Relaxed structures: AlBiO3

Biaxial strain was applied to AlBiO3 in the (001) plane. Positive strain is tensile. Indices refer to the conventional cell of the ordered crystal (C2/m). The atoms and the rest of the lattice relaxed, so that the only stress is the imposed one.

AlBiO3 (C2/m), relaxed in HSE06 (our DFT code):
{"group": "C2/m", "cell": {"a": 9.667, "b": 3.89, "c": 6.566, "beta": 98.68}, "sites": [["Al", "4i", 0.1399, 0.5, 0.9248], ["Bi", "4i", 0.1122, 0, 0.3294], ["O", "4i", 0.062, 0.5, 0.1729], ["O", "4i", 0.1615, 0, 0.9767], ["O", "4i", 0.172, 0.5, 0.6521]]}

AlBiO3 (C2/m), relaxed in r2SCAN+D4 (our DFT code):
{"group": "C2/m", "cell": {"a": 9.612, "b": 3.865, "c": 6.558, "beta": 99.4}, "sites": [["Al", "4i", 0.1403, 0.5, 0.9249], ["Bi", "4i", 0.111, 0, 0.3358], ["O", "4i", 0.0629, 0.5, 0.1736], ["O", "4i", 0.1607, 0, 0.9715], ["O", "4i", 0.1702, 0.5, 0.6492]]}

AlBiO3 (C2/m), relaxed in MS1 (VASP):
{"group": "C2/m", "cell": {"a": 9.8, "b": 3.864, "c": 6.558, "beta": 98.34}, "sites": [["Al", "4i", 0.1403, 0.5, 0.9251], ["Bi", "4i", 0.1127, 0, 0.3382], ["O", "4i", 0.0594, 0.5, 0.1736], ["O", "4i", 0.1635, 0, 0.9747], ["O", "4i", 0.1712, 0.5, 0.6484]]}

AlBiO3 (C2/m), -1% biaxial strain in the (001) plane, relaxed in HSE06 (our DFT code):
{"group": "C2/m", "cell": {"a": 9.57, "b": 3.851, "c": 6.636, "beta": 99.05}, "sites": [["Al", "4i", 0.1405, 0.5, 0.9251], ["Bi", "4i", 0.1107, 0, 0.3306], ["O", "4i", 0.0627, 0.5, 0.1721], ["O", "4i", 0.1605, 0, 0.974], ["O", "4i", 0.1716, 0.5, 0.6533]]}

AlBiO3 (C2/m), -1% biaxial strain in the (001) plane, relaxed in r2SCAN (our DFT code):
{"group": "C2/m", "cell": {"a": 9.569, "b": 3.837, "c": 6.658, "beta": 99.49}, "sites": [["Al", "4i", 0.1407, 0.5, 0.9254], ["Bi", "4i", 0.1102, 0, 0.3353], ["O", "4i", 0.0629, 0.5, 0.1722], ["O", "4i", 0.1603, 0, 0.9703], ["O", "4i", 0.1705, 0.5, 0.6518]]}

AlBiO3 (C2/m), -1% biaxial strain in the (001) plane, relaxed in r2SCAN+D4 (our DFT code):
{"group": "C2/m", "cell": {"a": 9.515, "b": 3.826, "c": 6.636, "beta": 99.83}, "sites": [["Al", "4i", 0.1408, 0.5, 0.9252], ["Bi", "4i", 0.1095, 0, 0.3371], ["O", "4i", 0.0638, 0.5, 0.1727], ["O", "4i", 0.1597, 0, 0.9681], ["O", "4i", 0.1699, 0.5, 0.6505]]}

AlBiO3 (C2/m), -1% biaxial strain in the (001) plane, relaxed in MS1 (VASP):
{"group": "C2/m", "cell": {"a": 9.701, "b": 3.825, "c": 6.634, "beta": 98.78}, "sites": [["Al", "4i", 0.1408, 0.5, 0.9253], ["Bi", "4i", 0.1113, 0, 0.3393], ["O", "4i", 0.0601, 0.5, 0.1726], ["O", "4i", 0.1625, 0, 0.9715], ["O", "4i", 0.1708, 0.5, 0.6495]]}

AlBiO3 (C2/m), -1% biaxial strain in the (001) plane, relaxed in LDA (CP2K):
{"group": "C2/m", "cell": {"a": 9.497, "b": 3.794, "c": 6.58, "beta": 100.0}, "sites": [["Al", "4i", 0.1409, 0.5, 0.9251], ["Bi", "4i", 0.109, 0, 0.3438], ["O", "4i", 0.0631, 0.5, 0.1723], ["O", "4i", 0.1607, 0, 0.9649], ["O", "4i", 0.1678, 0.5, 0.6455]]}

AlBiO3 (C2/m), +1% biaxial strain in the (001) plane, relaxed in HSE06 (our DFT code):
{"group": "C2/m", "cell": {"a": 9.765, "b": 3.929, "c": 6.506, "beta": 98.34}, "sites": [["Al", "4i", 0.1394, 0.5, 0.9246], ["Bi", "4i", 0.1136, 0, 0.3282], ["O", "4i", 0.0615, 0.5, 0.1737], ["O", "4i", 0.1625, 0, 0.9787], ["O", "4i", 0.1725, 0.5, 0.6513]]}

AlBiO3 (C2/m), +1% biaxial strain in the (001) plane, relaxed in r2SCAN (our DFT code):
{"group": "C2/m", "cell": {"a": 9.762, "b": 3.915, "c": 6.513, "beta": 98.71}, "sites": [["Al", "4i", 0.1397, 0.5, 0.9248], ["Bi", "4i", 0.113, 0, 0.3329], ["O", "4i", 0.0615, 0.5, 0.174], ["O", "4i", 0.1623, 0, 0.9759], ["O", "4i", 0.1713, 0.5, 0.6494]]}

AlBiO3 (C2/m), +1% biaxial strain in the (001) plane, relaxed in r2SCAN+D4 (our DFT code):
{"group": "C2/m", "cell": {"a": 9.707, "b": 3.903, "c": 6.489, "beta": 99.02}, "sites": [["Al", "4i", 0.1398, 0.5, 0.9247], ["Bi", "4i", 0.1124, 0, 0.3346], ["O", "4i", 0.0622, 0.5, 0.1745], ["O", "4i", 0.1617, 0, 0.9741], ["O", "4i", 0.1707, 0.5, 0.6481]]}

AlBiO3 (C2/m), +1% biaxial strain in the (001) plane, relaxed in MS1 (VASP):
{"group": "C2/m", "cell": {"a": 9.899, "b": 3.902, "c": 6.494, "beta": 97.95}, "sites": [["Al", "4i", 0.1398, 0.5, 0.9249], ["Bi", "4i", 0.114, 0, 0.3367], ["O", "4i", 0.0588, 0.5, 0.1744], ["O", "4i", 0.1644, 0, 0.9771], ["O", "4i", 0.1717, 0.5, 0.6476]]}

AlBiO3 (C2/m), +1% biaxial strain in the (001) plane, relaxed in LDA (CP2K):
{"group": "C2/m", "cell": {"a": 9.688, "b": 3.871, "c": 6.429, "beta": 99.14}, "sites": [["Al", "4i", 0.1401, 0.5, 0.9245], ["Bi", "4i", 0.1118, 0, 0.3414], ["O", "4i", 0.0615, 0.5, 0.1743], ["O", "4i", 0.1627, 0, 0.9712], ["O", "4i", 0.1688, 0.5, 0.6434]]}

AlBiO3 (C2/m), +2% biaxial strain in the (001) plane, relaxed in HSE06 (our DFT code):
{"group": "C2/m", "cell": {"a": 9.862, "b": 3.968, "c": 6.449, "beta": 98.05}, "sites": [["Al", "4i", 0.139, 0.5, 0.9243], ["Bi", "4i", 0.1149, 0, 0.3273], ["O", "4i", 0.0613, 0.5, 0.1745], ["O", "4i", 0.1635, 0, 0.9801], ["O", "4i", 0.1731, 0.5, 0.6504]]}

AlBiO3 (C2/m), +2% biaxial strain in the (001) plane, relaxed in r2SCAN (our DFT code):
{"group": "C2/m", "cell": {"a": 9.859, "b": 3.954, "c": 6.453, "beta": 98.41}, "sites": [["Al", "4i", 0.1392, 0.5, 0.9245], ["Bi", "4i", 0.1144, 0, 0.332], ["O", "4i", 0.0612, 0.5, 0.1749], ["O", "4i", 0.1633, 0, 0.9775], ["O", "4i", 0.1718, 0.5, 0.6484]]}

AlBiO3 (C2/m), +2% biaxial strain in the (001) plane, relaxed in r2SCAN+D4 (our DFT code):
{"group": "C2/m", "cell": {"a": 9.803, "b": 3.942, "c": 6.427, "beta": 98.68}, "sites": [["Al", "4i", 0.1393, 0.5, 0.9244], ["Bi", "4i", 0.1137, 0, 0.3336], ["O", "4i", 0.0617, 0.5, 0.1754], ["O", "4i", 0.1627, 0, 0.976], ["O", "4i", 0.1713, 0.5, 0.647]]}

AlBiO3 (C2/m), +2% biaxial strain in the (001) plane, relaxed in MS1 (VASP):
{"group": "C2/m", "cell": {"a": 9.998, "b": 3.941, "c": 6.433, "beta": 97.62}, "sites": [["Al", "4i", 0.1393, 0.5, 0.9247], ["Bi", "4i", 0.1153, 0, 0.3359], ["O", "4i", 0.0585, 0.5, 0.1754], ["O", "4i", 0.1653, 0, 0.9787], ["O", "4i", 0.1723, 0.5, 0.6467]]}

AlBiO3 (C2/m), +2% biaxial strain in the (001) plane, relaxed in LDA (CP2K):
{"group": "C2/m", "cell": {"a": 9.784, "b": 3.909, "c": 6.365, "beta": 98.76}, "sites": [["Al", "4i", 0.1396, 0.5, 0.9243], ["Bi", "4i", 0.1131, 0, 0.3404], ["O", "4i", 0.0609, 0.5, 0.1753], ["O", "4i", 0.1636, 0, 0.9734], ["O", "4i", 0.1695, 0.5, 0.6424]]}

AlBiO3 (C2/m), +2% biaxial strain in the (001) plane, other dimensions held, relaxed in HSE06 (our DFT code):
{"group": "C2/m", "cell": {"a": 9.861, "b": 3.968, "c": 6.568, "beta": 98.85}, "sites": [["Al", "4i", 0.1392, 0.5, 0.9248], ["Bi", "4i", 0.1153, 0, 0.3232], ["O", "4i", 0.0624, 0.5, 0.1723], ["O", "4i", 0.1627, 0, 0.9802], ["O", "4i", 0.1725, 0.5, 0.6551]]}

AlBiO3 (C2/m), +2% biaxial strain in the (001) plane, other dimensions held, relaxed in PBEsol (our DFT code):
{"group": "C2/m", "cell": {"a": 9.901, "b": 3.949, "c": 6.517, "beta": 99.27}, "sites": [["Al", "4i", 0.1392, 0.5, 0.9243], ["Bi", "4i", 0.1152, 0, 0.3329], ["O", "4i", 0.0616, 0.5, 0.1746], ["O", "4i", 0.1629, 0, 0.9774], ["O", "4i", 0.1702, 0.5, 0.6475]]}

AlBiO3 (C2/m), +2% biaxial strain in the (001) plane, other dimensions held, relaxed in r2SCAN (our DFT code):
{"group": "C2/m", "cell": {"a": 9.859, "b": 3.954, "c": 6.584, "beta": 99.25}, "sites": [["Al", "4i", 0.1395, 0.5, 0.9251], ["Bi", "4i", 0.1148, 0, 0.3279], ["O", "4i", 0.0623, 0.5, 0.1725], ["O", "4i", 0.1625, 0, 0.9777], ["O", "4i", 0.1712, 0.5, 0.6534]]}

AlBiO3 (C2/m), +2% biaxial strain in the (001) plane, other dimensions held, relaxed in r2SCAN+D4 (our DFT code):
{"group": "C2/m", "cell": {"a": 9.803, "b": 3.942, "c": 6.562, "beta": 99.58}, "sites": [["Al", "4i", 0.1396, 0.5, 0.9249], ["Bi", "4i", 0.114, 0, 0.3298], ["O", "4i", 0.0628, 0.5, 0.1731], ["O", "4i", 0.1619, 0, 0.976], ["O", "4i", 0.1707, 0.5, 0.6518]]}

AlBiO3 (C2/m), +2% biaxial strain in the (001) plane, other dimensions held, relaxed in MS1 (VASP):
{"group": "C2/m", "cell": {"a": 9.996, "b": 3.941, "c": 6.561, "beta": 98.52}, "sites": [["Al", "4i", 0.1396, 0.5, 0.9251], ["Bi", "4i", 0.1157, 0, 0.332], ["O", "4i", 0.0597, 0.5, 0.173], ["O", "4i", 0.1646, 0, 0.9788], ["O", "4i", 0.1717, 0.5, 0.6512]]}

AlBiO3 (C2/m), +2% biaxial strain in the (001) plane, other dimensions held, relaxed in LDA (CP2K):
{"group": "C2/m", "cell": {"a": 9.784, "b": 3.909, "c": 6.503, "beta": 99.74}, "sites": [["Al", "4i", 0.14, 0.5, 0.9249], ["Bi", "4i", 0.1131, 0, 0.3373], ["O", "4i", 0.062, 0.5, 0.1732], ["O", "4i", 0.1628, 0, 0.9733], ["O", "4i", 0.1691, 0.5, 0.6467]]}
